Relaxed structures: SnGe7

In SnGe7, one Sn atom in 4 was replaced by Al or Ga. All runs used one cell of 32 atoms, in which the atoms and the lattice relaxed.

SnGe7 (P-4m2), relaxed in vdW-DF3-opt1 (Quantum ESPRESSO):
{"group": "P-4m2", "cell": {"a": 4.104, "c": 11.567}, "sites": [["Ge", "1c", 0.5, 0.5, 0.5], ["Ge", "2e", 0, 0, 0.2588], ["Ge", "2g", 0, 0.5, 0.3795], ["Ge", "2g", 0, 0.5, 0.8612], ["Sn", "1b", 0.5, 0.5, 0]]}

SnGe7 (P-4m2), relaxed in r2SCAN+D3(BJ) (our DFT code):
{"group": "P-4m2", "cell": {"a": 4.079, "c": 11.526}, "sites": [["Ge", "1c", 0.5, 0.5, 0.5], ["Ge", "2e", 0, 0, 0.2587], ["Ge", "2g", 0, 0.5, 0.3794], ["Ge", "2g", 0, 0.5, 0.8612], ["Sn", "1b", 0.5, 0.5, 0]]}

SnGe7 (P-4m2), relaxed in HSE06 (our DFT code):
{"group": "P-4m2", "cell": {"a": 4.092, "c": 11.581}, "sites": [["Ge", "1c", 0.5, 0.5, 0.5], ["Ge", "2e", 0, 0, 0.2584], ["Ge", "2g", 0, 0.5, 0.3793], ["Ge", "2g", 0, 0.5, 0.8619], ["Sn", "1b", 0.5, 0.5, 0]]}

SnGe7 (P-4m2), relaxed in LDA (CP2K):
{"group": "P-4m2", "cell": {"a": 4.036, "c": 11.381}, "sites": [["Ge", "1c", 0.5, 0.5, 0.5], ["Ge", "2e", 0, 0, 0.2582], ["Ge", "2g", 0, 0.5, 0.3791], ["Ge", "2g", 0, 0.5, 0.862], ["Sn", "1b", 0.5, 0.5, 0]]}

Al substituting for Sn in SnGe7 (P-4m2), 1 in 4, relaxed in r2SCAN (our DFT code):
{"group": "I-4m2", "cell": {"a": 8.126, "c": 23.207}, "sites": [["Al", "2a", 0, 0, 0], ["Ge", "2c", 0, 0.5, 0.25], ["Ge", "2d", 0, 0.5, 0.75], ["Ge", "4e", 0, 0, 0.2505], ["Ge", "8i", 0, 0.2368, 0.0667], ["Ge", "8i", 0, 0.2499, 0.8104], ["Ge", "8i", 0, 0.2507, 0.3109], ["Ge", "8i", 0, 0.252, 0.5695], ["Ge", "16j", 0.2469, 0.2496, 0.1283], ["Sn", "2b", 0, 0, 0.5], ["Sn", "4f", 0, 0.5, 0.0018]]}

Al substituting for Sn in SnGe7 (P-4m2), 1 in 4, relaxed in PBEsol (our DFT code):
{"group": "I-4m2", "cell": {"a": 8.126, "c": 23.16}, "sites": [["Al", "2a", 0, 0, 0], ["Ge", "2c", 0, 0.5, 0.25], ["Ge", "2d", 0, 0.5, 0.75], ["Ge", "4e", 0, 0, 0.2504], ["Ge", "8i", 0, 0.2365, 0.0667], ["Ge", "8i", 0, 0.25, 0.8105], ["Ge", "8i", 0, 0.2505, 0.3109], ["Ge", "8i", 0, 0.2523, 0.5694], ["Ge", "16j", 0.2469, 0.2497, 0.1283], ["Sn", "2b", 0, 0, 0.5], ["Sn", "4f", 0, 0.5, 0.002]]}

Al substituting for Sn in SnGe7 (P-4m2), 1 in 4, relaxed in vdW-DF3-opt1 (Quantum ESPRESSO):
{"group": "I-4m2", "cell": {"a": 8.135, "c": 23.211}, "sites": [["Al", "2a", 0, 0, 0], ["Ge", "2c", 0, 0.5, 0.25], ["Ge", "2d", 0, 0.5, 0.75], ["Ge", "4e", 0, 0, 0.2505], ["Ge", "8i", 0, 0.236, 0.0665], ["Ge", "8i", 0, 0.25, 0.8104], ["Ge", "8i", 0, 0.2507, 0.3109], ["Ge", "8i", 0, 0.2523, 0.5696], ["Ge", "16j", 0.2466, 0.2497, 0.1283], ["Sn", "2b", 0, 0, 0.5], ["Sn", "4f", 0, 0.5, 0.002]]}

Al substituting for Sn in SnGe7 (P-4m2), 1 in 4, relaxed in HSE06 (our DFT code):
{"group": "I-4m2", "cell": {"a": 8.131, "c": 23.304}, "sites": [["Al", "2a", 0, 0, 0], ["Ge", "2c", 0, 0.5, 0.25], ["Ge", "2d", 0, 0.5, 0.75], ["Ge", "4e", 0, 0, 0.2504], ["Ge", "8i", 0, 0.2373, 0.0669], ["Ge", "8i", 0, 0.25, 0.8104], ["Ge", "8i", 0, 0.2506, 0.3109], ["Ge", "8i", 0, 0.2518, 0.5693], ["Ge", "16j", 0.2472, 0.2496, 0.1283], ["Sn", "2b", 0, 0, 0.5], ["Sn", "4f", 0, 0.5, 0.0015]]}

Al substituting for Sn in SnGe7 (P-4m2), 1 in 4, relaxed in LDA (CP2K):
{"group": "I-4m2", "cell": {"a": 8.006, "c": 22.835}, "sites": [["Al", "2a", 0, 0, 0], ["Ge", "2c", 0, 0.5, 0.25], ["Ge", "2d", 0, 0.5, 0.75], ["Ge", "4e", 0, 0, 0.2503], ["Ge", "8i", 0, 0.2374, 0.0666], ["Ge", "8i", 0, 0.2501, 0.8106], ["Ge", "8i", 0, 0.2504, 0.3109], ["Ge", "8i", 0, 0.2518, 0.5691], ["Ge", "16j", 0.2472, 0.2499, 0.1282], ["Sn", "2b", 0, 0, 0.5], ["Sn", "4f", 0, 0.5, 0.0016]]}

Ga substituting for Sn in SnGe7 (P-4m2), 1 in 4, relaxed in r2SCAN (our DFT code):
{"group": "I-4m2", "cell": {"a": 8.124, "c": 23.171}, "sites": [["Ga", "2a", 0, 0, 0], ["Ge", "2c", 0, 0.5, 0.25], ["Ge", "2d", 0, 0.5, 0.75], ["Ge", "4e", 0, 0, 0.251], ["Ge", "8i", 0, 0.2357, 0.0659], ["Ge", "8i", 0, 0.2496, 0.8103], ["Ge", "8i", 0, 0.2514, 0.3113], ["Ge", "8i", 0, 0.2519, 0.5695], ["Ge", "16j", 0.2464, 0.249, 0.1281], ["Sn", "2b", 0, 0, 0.5], ["Sn", "4f", 0, 0.5, 0.0014]]}

Ga substituting for Sn in SnGe7 (P-4m2), 1 in 4, relaxed in PBEsol (our DFT code):
{"group": "I-4m2", "cell": {"a": 8.123, "c": 23.123}, "sites": [["Ga", "2a", 0, 0, 0], ["Ge", "2c", 0, 0.5, 0.25], ["Ge", "2d", 0, 0.5, 0.75], ["Ge", "4e", 0, 0, 0.2509], ["Ge", "8i", 0, 0.2352, 0.0657], ["Ge", "8i", 0, 0.2496, 0.8103], ["Ge", "8i", 0, 0.2513, 0.3113], ["Ge", "8i", 0, 0.2522, 0.5695], ["Ge", "16j", 0.2463, 0.249, 0.128], ["Sn", "2b", 0, 0, 0.5], ["Sn", "4f", 0, 0.5, 0.0017]]}

Ga substituting for Sn in SnGe7 (P-4m2), 1 in 4, relaxed in vdW-DF3-opt1 (Quantum ESPRESSO):
{"group": "I-4m2", "cell": {"a": 8.134, "c": 23.178}, "sites": [["Ga", "2a", 0, 0, 0], ["Ge", "2c", 0, 0.5, 0.25], ["Ge", "2d", 0, 0.5, 0.75], ["Ge", "4e", 0, 0, 0.2509], ["Ge", "8i", 0, 0.2352, 0.0658], ["Ge", "8i", 0, 0.2497, 0.8103], ["Ge", "8i", 0, 0.2513, 0.3112], ["Ge", "8i", 0, 0.252, 0.5696], ["Ge", "16j", 0.2462, 0.249, 0.1281], ["Sn", "2b", 0, 0, 0.5], ["Sn", "4f", 0, 0.5, 0.0016]]}

Ga substituting for Sn in SnGe7 (P-4m2), 1 in 4, relaxed in r2SCAN+D3(BJ) (our DFT code):
{"group": "I-4m2", "cell": {"a": 8.089, "c": 23.076}, "sites": [["Ga", "2a", 0, 0, 0], ["Ge", "2c", 0, 0.5, 0.25], ["Ge", "2d", 0, 0.5, 0.75], ["Ge", "4e", 0, 0, 0.251], ["Ge", "8i", 0, 0.2356, 0.0659], ["Ge", "8i", 0, 0.2495, 0.8103], ["Ge", "8i", 0, 0.2515, 0.3113], ["Ge", "8i", 0, 0.2519, 0.5696], ["Ge", "16j", 0.2463, 0.2489, 0.1281], ["Sn", "2b", 0, 0, 0.5], ["Sn", "4f", 0, 0.5, 0.0015]]}

Ga substituting for Sn in SnGe7 (P-4m2), 1 in 4, relaxed in HSE06 (our DFT code):
{"group": "I-4m2", "cell": {"a": 8.13, "c": 23.278}, "sites": [["Ga", "2a", 0, 0, 0], ["Ge", "2c", 0, 0.5, 0.25], ["Ge", "2d", 0, 0.5, 0.75], ["Ge", "4e", 0, 0, 0.2507], ["Ge", "8i", 0, 0.2366, 0.0663], ["Ge", "8i", 0, 0.2497, 0.8103], ["Ge", "8i", 0, 0.2512, 0.3111], ["Ge", "8i", 0, 0.2516, 0.5693], ["Ge", "16j", 0.2468, 0.2491, 0.1282], ["Sn", "2b", 0, 0, 0.5], ["Sn", "4f", 0, 0.5, 0.0011]]}

Ga substituting for Sn in SnGe7 (P-4m2), 1 in 4, relaxed in LDA (CP2K):
{"group": "I-4m2", "cell": {"a": 8.003, "c": 22.798}, "sites": [["Ga", "2a", 0, 0, 0], ["Ge", "2c", 0, 0.5, 0.25], ["Ge", "2d", 0, 0.5, 0.75], ["Ge", "4e", 0, 0, 0.2507], ["Ge", "8i", 0, 0.2362, 0.0658], ["Ge", "8i", 0, 0.2498, 0.8105], ["Ge", "8i", 0, 0.2511, 0.3113], ["Ge", "8i", 0, 0.2518, 0.5691], ["Ge", "16j", 0.2466, 0.2492, 0.128], ["Sn", "2b", 0, 0, 0.5], ["Sn", "4f", 0, 0.5, 0.0013]]}
